Relaxed structures: SnGe

Films of SnGe with (0001) faces were cut to different thicknesses. Hydrogen caps every broken bond. The in-plane lattice was held at the bulk's, and all atoms relaxed.

SnGe (P-6m2), relaxed in PBE (GPAW):
{"group": "P-6m2", "cell": {"a": 4.373, "c": 7.211}, "sites": [["Ge", "2g", 0, 0, 0.3254], ["Sn", "2h", "1/3", "2/3", 0.1996]]}

The (0001) surface of SnGe (P-6m2), 7.2 Å film, hydrogen-capped, relaxed in PBE (GPAW):
6
Lattice="4.3728 0 0 -2.1864 3.787 0 0 0 20.8345" pbc="T T F"
H 0 2.525 6.566
Sn 0 2.525 8.306
Ge 2.186 1.262 9.166
Ge 2.186 1.262 11.669
Sn 0 2.525 12.529
H 0 2.525 14.268

The (0001) surface of SnGe (P-6m2), 14.4 Å film, hydrogen-capped, relaxed in PBE (GPAW):
10
Lattice="4.3728 0 0 -2.1864 3.787 0 0 0 28.0478" pbc="T T F"
H 0 2.525 6.567
Sn 0 2.525 8.307
Ge 2.186 1.262 9.167
Ge 2.186 1.262 11.677
Sn 0 2.525 12.587
Sn 0 2.525 15.461
Ge 2.186 1.262 16.371
Ge 2.186 1.262 18.881
Sn 0 2.525 19.74
H 0 2.525 21.481

The (0001) surface of SnGe (P-6m2), 21.6 Å film, hydrogen-capped, relaxed in PBE (GPAW):
14
Lattice="4.3728 0 0 -2.1864 3.787 0 0 0 35.261" pbc="T T F"
H 0 2.525 6.559
Sn 0 2.525 8.3
Ge 2.186 1.262 9.162
Ge 2.186 1.262 11.673
Sn 0 2.525 12.584
Sn 0 2.525 15.461
Ge 2.186 1.262 16.372
Ge 2.186 1.262 18.889
Sn 0 2.525 19.8
Sn 0 2.525 22.677
Ge 2.186 1.262 23.588
Ge 2.186 1.262 26.099
Sn 0 2.525 26.961
H 0 2.525 28.702
